Relaxed structures: Pd2Cu13

Biaxial strain was applied to Pd2Cu13 in the (001) plane. Positive strain is tensile. Indices refer to the conventional cell of the ordered crystal (P-1). On the cubic axes of the simpler crystal in which Cu and Pd aren't told apart, (001) is of the type {311}. The atoms and the rest of the lattice relaxed, so that the only stress is the imposed one.

Pd2Cu13 (P-1), relaxed in PBEsol:
{"group": "P-1", "cell": {"a": 5.697, "b": 5.741, "c": 6.265, "alpha": 68.16, "beta": 68.6, "gamma": 84.08}, "sites": [["Cu", "1a", 0, 0, 0], ["Cu", "2i", 0.0685, 0.7412, 0.3968], ["Cu", "2i", 0.2025, 0.1948, 0.2021], ["Cu", "2i", 0.2685, 0.9391, 0.5998], ["Cu", "2i", 0.3391, 0.6712, 0.0001], ["Cu", "2i", 0.3961, 0.3963, 0.3948], ["Cu", "2i", 0.4721, 0.1303, 0.7972], ["Pd", "2i", 0.139, 0.4667, 0.7922]]}

Pd2Cu13 (P-1), -1.5% biaxial strain in the (001) plane, relaxed in r2SCAN:
{"group": "P-1", "cell": {"a": 5.634, "b": 5.682, "c": 6.316, "alpha": 69.21, "beta": 69.82, "gamma": 84.04}, "sites": [["Cu", "1a", 0, 0, 0], ["Cu", "2i", 0.0694, 0.7418, 0.3982], ["Cu", "2i", 0.2028, 0.1944, 0.2019], ["Cu", "2i", 0.2689, 0.9396, 0.5997], ["Cu", "2i", 0.3402, 0.6714, 0.0009], ["Cu", "2i", 0.3955, 0.3971, 0.3958], ["Cu", "2i", 0.4725, 0.1288, 0.7973], ["Pd", "2i", 0.1386, 0.4664, 0.7927]]}

Pd2Cu13 (P-1), -1.5% biaxial strain in the (001) plane, relaxed in PBEsol:
{"group": "P-1", "cell": {"a": 5.612, "b": 5.655, "c": 6.287, "alpha": 69.25, "beta": 69.77, "gamma": 84.08}, "sites": [["Cu", "1a", 0, 0, 0], ["Cu", "2i", 0.0692, 0.7412, 0.3985], ["Cu", "2i", 0.2028, 0.1947, 0.2017], ["Cu", "2i", 0.2687, 0.9393, 0.5997], ["Cu", "2i", 0.3398, 0.6712, 0.0009], ["Cu", "2i", 0.3958, 0.3972, 0.3961], ["Cu", "2i", 0.4723, 0.1291, 0.7974], ["Pd", "2i", 0.1382, 0.4664, 0.7933]]}

Pd2Cu13 (P-1), +1.5% biaxial strain in the (001) plane, relaxed in r2SCAN:
{"group": "P-1", "cell": {"a": 5.806, "b": 5.856, "c": 6.285, "alpha": 67.0, "beta": 67.42, "gamma": 84.04}, "sites": [["Cu", "1a", 0, 0, 0], ["Cu", "2i", 0.0678, 0.742, 0.395], ["Cu", "2i", 0.2022, 0.1945, 0.2028], ["Cu", "2i", 0.2686, 0.9394, 0.5997], ["Cu", "2i", 0.3388, 0.6717, 0.9995], ["Cu", "2i", 0.3961, 0.3951, 0.3931], ["Cu", "2i", 0.4722, 0.1313, 0.7968], ["Pd", "2i", 0.1404, 0.4671, 0.7902]]}

Pd2Cu13 (P-1), +1.5% biaxial strain in the (001) plane, relaxed in PBEsol:
{"group": "P-1", "cell": {"a": 5.783, "b": 5.828, "c": 6.259, "alpha": 67.03, "beta": 67.43, "gamma": 84.08}, "sites": [["Cu", "1a", 0, 0, 0], ["Cu", "2i", 0.0677, 0.7413, 0.3953], ["Cu", "2i", 0.2022, 0.1948, 0.2026], ["Cu", "2i", 0.2684, 0.9391, 0.5997], ["Cu", "2i", 0.3383, 0.6714, 0.9995], ["Cu", "2i", 0.3964, 0.3954, 0.3936], ["Cu", "2i", 0.472, 0.1316, 0.7969], ["Pd", "2i", 0.1399, 0.4671, 0.791]]}

Pd2Cu13 (P-1), +3% biaxial strain in the (001) plane, relaxed in r2SCAN:
{"group": "P-1", "cell": {"a": 5.893, "b": 5.943, "c": 6.307, "alpha": 65.44, "beta": 65.85, "gamma": 84.02}, "sites": [["Cu", "1a", 0, 0, 0], ["Cu", "2i", 0.0668, 0.7417, 0.3933], ["Cu", "2i", 0.2018, 0.1946, 0.2035], ["Cu", "2i", 0.2685, 0.9397, 0.5995], ["Cu", "2i", 0.3381, 0.6721, 0.9987], ["Cu", "2i", 0.3959, 0.3941, 0.3918], ["Cu", "2i", 0.4725, 0.133, 0.7962], ["Pd", "2i", 0.1418, 0.4678, 0.7885]]}

Pd2Cu13 (P-1), +3% biaxial strain in the (001) plane, relaxed in PBEsol:
{"group": "P-1", "cell": {"a": 5.87, "b": 5.915, "c": 6.281, "alpha": 65.49, "beta": 65.88, "gamma": 84.06}, "sites": [["Cu", "1a", 0, 0, 0], ["Cu", "2i", 0.0666, 0.7409, 0.3936], ["Cu", "2i", 0.2016, 0.1949, 0.2034], ["Cu", "2i", 0.2683, 0.9394, 0.5996], ["Cu", "2i", 0.3377, 0.6717, 0.9986], ["Cu", "2i", 0.3962, 0.3945, 0.3923], ["Cu", "2i", 0.4722, 0.1334, 0.7962], ["Pd", "2i", 0.1412, 0.4678, 0.7892]]}

Pd2Cu13 (P-1), +3% biaxial strain in the (001) plane, other dimensions held, relaxed in r2SCAN:
{"group": "P-1", "cell": {"a": 5.892, "b": 5.942, "c": 6.339, "alpha": 67.61, "beta": 68.11, "gamma": 84.04}, "sites": [["Cu", "1a", 0, 0, 0], ["Cu", "2i", 0.068, 0.7426, 0.3954], ["Cu", "2i", 0.2027, 0.1948, 0.2023], ["Cu", "2i", 0.2686, 0.9387, 0.5995], ["Cu", "2i", 0.3382, 0.6716, 0.9998], ["Cu", "2i", 0.3972, 0.3947, 0.3938], ["Cu", "2i", 0.4719, 0.1308, 0.7974], ["Pd", "2i", 0.1401, 0.4664, 0.7906]]}

Pd2Cu13 (P-1), +3% biaxial strain in the (001) plane, other dimensions held, relaxed in PBEsol:
{"group": "P-1", "cell": {"a": 5.868, "b": 5.914, "c": 6.312, "alpha": 67.64, "beta": 68.1, "gamma": 84.08}, "sites": [["Cu", "1a", 0, 0, 0], ["Cu", "2i", 0.0677, 0.7418, 0.3958], ["Cu", "2i", 0.2025, 0.1952, 0.2022], ["Cu", "2i", 0.2683, 0.9383, 0.5995], ["Cu", "2i", 0.3377, 0.6712, 0.9998], ["Cu", "2i", 0.3976, 0.3951, 0.3942], ["Cu", "2i", 0.4716, 0.1312, 0.7975], ["Pd", "2i", 0.1395, 0.4664, 0.7914]]}
